Relaxed structures: Sc3FeS6

In Sc3FeS6, the spins of the Fe atoms were started parallel, alternating in sign from one plane of Fe to the next, or absent. Indices refer to the conventional cell of the ordered crystal (R-3). The atoms, the lattice and the sizes of the moments relaxed in each state.

Sc3FeS6 (R-3), spins ferromagnetic, relaxed in PBEsol:
{"group": "R-3", "cell": {"a": 10.2, "c": 12.617}, "sites": [["Fe", "3a", 0, 0, 0], ["Fe", "3b", 0, 0, 0.5], ["S", "18f", 0.0107, 0.1924, 0.3988], ["S", "18f", 0.0343, 0.1875, 0.8868], ["Sc", "18f", 0.0558, 0.2739, 0.2051]]}

Sc3FeS6 (R-3), spins alternating (0001) planes, relaxed in PBEsol:
{"group": "R-3", "cell": {"a": 10.197, "c": 12.631}, "sites": [["Fe", "3a", 0, 0, 0], ["Fe", "3b", 0, 0, 0.5], ["S", "18f", 0.0105, 0.1925, 0.3987], ["S", "18f", 0.0343, 0.1873, 0.8864], ["Sc", "18f", 0.0561, 0.2742, 0.2053]]}

Sc3FeS6 (R-3), no spin, relaxed in PBEsol:
{"group": "R-3", "cell": {"a": 10.205, "c": 12.58}, "sites": [["Fe", "3a", 0, 0, 0], ["Fe", "3b", 0, 0, 0.5], ["S", "18f", 0.0113, 0.1921, 0.3984], ["S", "18f", 0.034, 0.1874, 0.8873], ["Sc", "18f", 0.0554, 0.2738, 0.2042]]}
